Relaxed structures: Ga3BP4

In Ga3BP4, every Ga atom was replaced by Al or In. Each began in the structure of Ga3BP4, and the atoms and the lattice relaxed within its symmetry.

Ga3BP4 (Amm2), relaxed in r2SCAN (our DFT code):
{"group": "Amm2", "cell": {"a": 3.692, "b": 7.399, "c": 10.531}, "sites": [["B", "2a", 0, 0, 0.003], ["Ga", "2a", 0, 0, 0.5017], ["Ga", "4e", 0.5, 0.2497, 0.2493], ["P", "2b", 0.5, 0, 0.3756], ["P", "2b", 0.5, 0, 0.8929], ["P", "4d", 0, 0.2268, 0.1141]]}

Ga3BP4 (Amm2), relaxed in SG4 (VASP):
{"group": "Amm2", "cell": {"a": 3.661, "b": 7.36, "c": 10.469}, "sites": [["B", "2a", 0, 0, 0.002], ["Ga", "2a", 0, 0, 0.5027], ["Ga", "4e", 0.5, 0.2496, 0.7494], ["P", "2b", 0.5, 0, 0.3757], ["P", "2b", 0.5, 0, 0.8943], ["P", "4d", 0, 0.2251, 0.1133]]}

Ga3BP4 (Amm2), relaxed in r2SCAN+D3(BJ) (GPAW):
{"group": "Amm2", "cell": {"a": 3.693, "b": 7.406, "c": 10.542}, "sites": [["B", "2a", 0, 0, 0.0029], ["Ga", "2a", 0, 0, 0.5022], ["Ga", "4e", 0.5, 0.2497, 0.7493], ["P", "2b", 0.5, 0, 0.3756], ["P", "2b", 0.5, 0, 0.8935], ["P", "4d", 0, 0.2257, 0.1136]]}

Al3BP4 (Amm2), relaxed in r2SCAN (our DFT code):
{"group": "Amm2", "cell": {"a": 3.7, "b": 7.448, "c": 10.609}, "sites": [["Al", "2a", 0, 0, 0.5025], ["Al", "4e", 0.5, 0.249, 0.2495], ["B", "2a", 0, 0, 0.0025], ["P", "2b", 0.5, 0, 0.3761], ["P", "2b", 0.5, 0, 0.8929], ["P", "4d", 0, 0.2257, 0.1136]]}

Al3BP4 (Amm2), relaxed in SG4 (VASP):
{"group": "Amm2", "cell": {"a": 3.662, "b": 7.412, "c": 10.555}, "sites": [["Al", "2a", 0, 0, 0.5043], ["Al", "4e", 0.5, 0.2499, 0.2496], ["B", "2a", 0, 0, 0.0011], ["P", "2b", 0.5, 0, 0.3761], ["P", "2b", 0.5, 0, 0.8944], ["P", "4d", 0, 0.2231, 0.1124]]}

Al3BP4 (Amm2), relaxed in r2SCAN+D3(BJ) (GPAW):
{"group": "Amm2", "cell": {"a": 3.685, "b": 7.423, "c": 10.573}, "sites": [["Al", "2a", 0, 0, 0.5027], ["Al", "4e", 0.5, 0.2492, 0.2495], ["B", "2a", 0, 0, 0.0022], ["P", "2b", 0.5, 0, 0.3761], ["P", "2b", 0.5, 0, 0.8929], ["P", "4d", 0, 0.2256, 0.1135]]}

In3BP4 (Amm2), unstable to distortion according to a learned potential, relaxed in SG4 (VASP):
{"group": "Amm2", "cell": {"a": 3.894, "b": 7.836, "c": 11.184}, "sites": [["B", "2a", 0, 0, 0.0041], ["In", "2a", 0, 0, 0.506], ["In", "4e", 0.5, 0.2478, 0.7487], ["P", "2b", 0.5, 0, 0.3763], ["P", "2b", 0.5, 0, 0.9025], ["P", "4d", 0, 0.2111, 0.1069]]}

In3BP4 (Amm2), unstable to distortion according to a learned potential, relaxed in r2SCAN+D3(BJ) (GPAW):
{"group": "Amm2", "cell": {"a": 3.919, "b": 7.847, "c": 11.219}, "sites": [["B", "2a", 0, 0, 0.0058], ["In", "2a", 0, 0, 0.5044], ["In", "4e", 0.5, 0.2483, 0.7486], ["P", "2b", 0.5, 0, 0.3761], ["P", "2b", 0.5, 0, 0.9008], ["P", "4d", 0, 0.2133, 0.1078]]}

Al3BP4 (Amm2), held on the lattice of Ga3BP4, relaxed in r2SCAN (our DFT code):
{"group": "Amm2", "cell": {"a": 3.692, "b": 7.399, "c": 10.531}, "sites": [["Al", "2a", 0, 0, 0.5026], ["Al", "4e", 0.5, 0.2494, 0.2493], ["B", "2a", 0, 0, 0.0021], ["P", "2b", 0.5, 0, 0.3763], ["P", "2b", 0.5, 0, 0.893], ["P", "4d", 0, 0.2255, 0.1136]]}

Al3BP4 (Amm2), held on the lattice of Ga3BP4, relaxed in PBEsol (our DFT code):
{"group": "Amm2", "cell": {"a": 3.675, "b": 7.378, "c": 10.496}, "sites": [["Al", "2a", 0, 0, 0.5038], ["Al", "4e", 0.5, 0.2499, 0.7493], ["B", "2a", 0, 0, 0.0012], ["P", "2b", 0.5, 0, 0.3764], ["P", "2b", 0.5, 0, 0.8942], ["P", "4d", 0, 0.2235, 0.1129]]}

Al3BP4 (Amm2), held on the lattice of Ga3BP4, relaxed in SG4 (VASP):
{"group": "Amm2", "cell": {"a": 3.661, "b": 7.36, "c": 10.469}, "sites": [["Al", "2a", 0, 0, 0.5044], ["Al", "4e", 0.5, 0.2496, 0.7493], ["B", "2a", 0, 0, 0.0007], ["P", "2b", 0.5, 0, 0.3765], ["P", "2b", 0.5, 0, 0.8945], ["P", "4d", 0, 0.2228, 0.1126]]}

Al3BP4 (Amm2), held on the lattice of Ga3BP4, relaxed in r2SCAN+D3(BJ) (GPAW):
{"group": "Amm2", "cell": {"a": 3.693, "b": 7.406, "c": 10.542}, "sites": [["Al", "2a", 0, 0, 0.5026], ["Al", "4e", 0.5, 0.2494, 0.2494], ["B", "2a", 0, 0, 0.0022], ["P", "2b", 0.5, 0, 0.3763], ["P", "2b", 0.5, 0, 0.8929], ["P", "4d", 0, 0.2255, 0.1136]]}
